Relaxed structures: Mo3IrPtAl3

In Mo3IrPtAl3, a fraction x of the Mo atoms was replaced by W. Every composition used one cell of 24 atoms with 9 of these sites, and the atoms and the lattice relaxed.

Mo3IrPtAl3 (P3), relaxed in r2SCAN:
{"group": "P3", "cell": {"a": 6.963, "c": 8.628}, "sites": [["Al", "3d", 0.0649, 0.6519, 0.2613], ["Al", "3d", 0.2724, 0.259, 0.9096], ["Al", "3d", 0.4233, 0.3382, 0.5832], ["Ir", "1a", 0, 0, 0.165], ["Ir", "1a", 0, 0, 0.6766], ["Ir", "1b", "1/3", "2/3", 0.9983], ["Mo", "3d", 0.0065, 0.2427, 0.4224], ["Mo", "3d", 0.0817, 0.4026, 0.7463], ["Mo", "3d", 0.3771, 0.0435, 0.0842], ["Pt", "1b", "1/3", "2/3", 0.4939], ["Pt", "1c", "2/3", "1/3", 0.3268], ["Pt", "1c", "2/3", "1/3", 0.8456]]}

Mo3IrPtAl3 (P3), relaxed in PBEsol:
{"group": "P3", "cell": {"a": 6.936, "c": 8.585}, "sites": [["Al", "3d", 0.0668, 0.413, 0.7401], ["Al", "3d", 0.2706, 0.0115, 0.0888], ["Al", "3d", 0.4216, 0.0837, 0.4168], ["Ir", "1a", 0, 0, 0.3244], ["Ir", "1a", 0, 0, 0.8343], ["Ir", "1b", "1/3", "2/3", 0.0028], ["Mo", "3d", 0.0056, 0.7621, 0.5783], ["Mo", "3d", 0.0801, 0.6782, 0.2535], ["Mo", "3d", 0.3788, 0.3336, 0.9155], ["Pt", "1b", "1/3", "2/3", 0.5044], ["Pt", "1c", "2/3", "1/3", 0.154], ["Pt", "1c", "2/3", "1/3", 0.6739]]}

Mo3IrPtAl3 (P3), relaxed in HSE06:
{"group": "P3", "cell": {"a": 6.955, "c": 8.584}, "sites": [["Al", "3d", 0.0613, 0.6484, 0.2631], ["Al", "3d", 0.2758, 0.2597, 0.9074], ["Al", "3d", 0.4254, 0.3387, 0.5833], ["Ir", "1a", 0, 0, 0.1667], ["Ir", "1a", 0, 0, 0.677], ["Ir", "1b", "1/3", "2/3", 0.9968], ["Mo", "3d", 0.0094, 0.2415, 0.4241], ["Mo", "3d", 0.0822, 0.4006, 0.7442], ["Mo", "3d", 0.3686, 0.0348, 0.0838], ["Pt", "1b", "1/3", "2/3", 0.4943], ["Pt", "1c", "2/3", "1/3", 0.321], ["Pt", "1c", "2/3", "1/3", 0.8534]]}

Mo7W2Ir3Pt3Al9 (P1), relaxed in PBEsol (doubtful: the result may have an error that comes from the set-up or the analysis):
24
Lattice="-3.4559 5.9963 -0.0014 3.4815 6.0111 0.0155 -0.0218 -0.0105 -8.5941" pbc="T T T"
W 1.002 6.308 -7.854
Mo -1.963 7.989 -7.865
Mo 1.03 9.737 -7.859
Ir 0.021 4.022 -7.173
Al -1.65 6.075 -6.352
Al -0.8 10.411 -6.355
Al 2.543 7.542 -6.342
Pt 0.031 8.008 -5.787
Mo 0.825 2.55 -4.972
Mo -1.657 4.027 -4.967
Mo 0.889 5.438 -4.973
Pt -3.44 5.998 -4.33
Al -0.845 6.54 -3.581
Al 1.757 7.979 -3.566
Al -0.826 9.508 -3.575
Ir 0.001 4.014 -2.782
Mo 0.866 1.583 -2.17
W -2.504 4.489 -2.17
Mo 1.699 5.94 -2.161
Pt 0.045 8.038 -1.317
Al -0.934 2.458 -0.759
Al 1.832 3.942 -0.751
Al -0.832 5.649 -0.764
Ir -0.001 0.012 -0.019

Mo7W2Ir3Pt3Al9 (P1), relaxed in HSE06 (doubtful: the result may have an error that comes from the set-up or the analysis):
24
Lattice="-3.4592 6.0136 -0.0027 3.4996 6.037 0.0187 -0.0274 -0.0119 -8.596" pbc="T T T"
W 1.039 6.267 -7.855
Mo -2.048 8.004 -7.876
Mo 1.087 9.855 -7.871
Ir 0.021 4.042 -7.167
Al -1.614 6.134 -6.311
Al 2.519 7.558 -6.302
Al -0.772 10.413 -6.33
Pt 0.04 8.044 -5.846
Mo 0.777 2.603 -4.958
Mo -1.645 4.053 -4.943
Mo 0.922 5.432 -4.941
Pt -3.433 6.023 -4.341
Al -0.836 6.573 -3.587
Al 1.742 8.001 -3.557
Al -0.8 9.505 -3.576
Ir 0.001 4.024 -2.769
Mo 0.857 1.596 -2.187
W -2.502 4.515 -2.182
Mo 1.719 5.927 -2.188
Pt 0.056 8.067 -1.249
Al -0.979 2.453 -0.802
Al 1.851 3.924 -0.779
Al -0.807 5.707 -0.811
Ir 3.492 6.05 -0.002

Mo4W5Ir3Pt3Al9 (P1), relaxed in PBEsol (doubtful: the result may have an error that comes from the set-up or the analysis):
24
Lattice="-3.4837 5.9986 0.0217 3.4741 5.9931 0.0154 0.0081 -0.0277 -8.5987" pbc="T T T"
W 1.01 9.675 -7.852
W 1.042 6.288 -7.848
Mo -1.973 7.996 -7.845
Ir 0.014 4.009 -7.175
Al -1.685 6.066 -6.35
Al 2.557 7.54 -6.333
Al -0.809 10.376 -6.33
Pt 0.03 7.962 -5.774
Mo 0.862 2.537 -4.964
Mo -1.658 4.035 -4.962
W 0.873 5.398 -4.98
Pt 0.002 -0.006 -4.334
Al -0.859 6.52 -3.568
Al 1.759 7.975 -3.561
Al -0.826 9.494 -3.548
Ir 0.018 3.991 -2.773
W 0.872 1.555 -2.161
W -2.498 4.5 -2.156
Mo 1.688 5.943 -2.159
Pt 0.004 8.012 -1.302
Al -0.951 2.452 -0.76
Al 1.843 3.946 -0.756
Al -0.827 5.62 -0.736
Ir -3.469 5.997 0.005

Mo4W5Ir3Pt3Al9 (P1), relaxed in HSE06 (doubtful: the result may have an error that comes from the set-up or the analysis):
24
Lattice="-3.5086 6.0161 0.0263 3.4845 6.0022 0.0221 0.0055 -0.0358 -8.6121" pbc="T T T"
W 1.115 6.226 -7.876
Mo -2.121 8.027 -7.853
W 1.04 9.728 -7.856
Ir 0.008 4.022 -7.187
Al -1.698 6.111 -6.334
Al 2.493 7.578 -6.268
Al -0.768 10.383 -6.281
Pt -0.001 7.961 -5.849
W 0.825 5.294 -4.975
Mo 0.857 2.537 -4.936
Mo -1.659 4.081 -4.927
Pt 3.457 6.004 -4.333
Al -0.851 6.578 -3.571
Al 1.741 7.986 -3.562
Al -0.812 9.502 -3.54
Ir 0.02 3.998 -2.756
W 0.855 1.556 -2.179
W -2.487 4.547 -2.191
Mo 1.692 5.943 -2.168
Pt -0.016 8.02 -1.216
Al -1.01 2.45 -0.814
Al 1.892 3.919 -0.802
Al -0.807 5.656 -0.758
Ir -3.473 5.998 0.006

MoW8Ir3Pt3Al9 (P1), relaxed in PBEsol (doubtful: the result may have an error that comes from the set-up or the analysis):
24
Lattice="-3.4827 6.0116 0.0073 3.4775 6.0086 0.0065 0.0011 -0.0103 -8.5943" pbc="T T T"
W 1.035 6.311 -7.869
W 1.007 9.705 -7.859
W -1.983 8.018 -7.85
Ir 0.028 4.018 -7.185
Al -1.671 6.062 -6.356
Al 2.514 7.571 -6.342
Al -0.799 10.443 -6.345
Pt -0.008 8 -5.785
W 0.848 2.563 -4.98
Mo -1.662 4.041 -4.973
W 0.875 5.429 -4.982
Pt 0.002 0.027 -4.336
Al -0.871 6.519 -3.572
Al 1.747 8.021 -3.57
Al -0.81 9.526 -3.568
Ir 0.029 4.009 -2.778
W 0.875 1.583 -2.164
W -2.517 4.526 -2.156
W 1.707 5.966 -2.169
Pt 0.012 8.014 -1.316
Al -0.957 2.469 -0.773
Al 1.863 3.952 -0.762
Al -0.824 5.617 -0.748
Ir -3.452 6.021 -0.005

W3IrPtAl3 (P3), relaxed in PBEsol:
{"group": "P3", "cell": {"a": 6.955, "c": 8.594}, "sites": [["Al", "3d", 0.0668, 0.413, 0.7396], ["Al", "3d", 0.2702, 0.0119, 0.0894], ["Al", "3d", 0.4202, 0.0828, 0.4162], ["Ir", "1a", 0, 0, 0.3232], ["Ir", "1a", 0, 0, 0.8363], ["Ir", "1b", "1/3", "2/3", 0.0018], ["Pt", "1b", "1/3", "2/3", 0.5053], ["Pt", "1c", "2/3", "1/3", 0.1534], ["Pt", "1c", "2/3", "1/3", 0.674], ["W", "3d", 0.0043, 0.7631, 0.5794], ["W", "3d", 0.0817, 0.677, 0.2528], ["W", "3d", 0.3804, 0.3341, 0.9156]]}

W3IrPtAl3 (P3), relaxed in HSE06:
{"group": "P3", "cell": {"a": 6.983, "c": 8.615}, "sites": [["Al", "3d", 0.059, 0.6456, 0.2659], ["Al", "3d", 0.2779, 0.2593, 0.9048], ["Al", "3d", 0.4248, 0.3395, 0.5835], ["Ir", "1a", 0, 0, 0.1639], ["Ir", "1a", 0, 0, 0.6792], ["Ir", "1b", "1/3", "2/3", 0.9989], ["Pt", "1b", "1/3", "2/3", 0.4921], ["Pt", "1c", "2/3", "1/3", 0.3173], ["Pt", "1c", "2/3", "1/3", 0.8594], ["W", "3d", 0.0084, 0.2374, 0.4238], ["W", "3d", 0.0852, 0.4036, 0.7439], ["W", "3d", 0.3652, 0.0306, 0.0836]]}
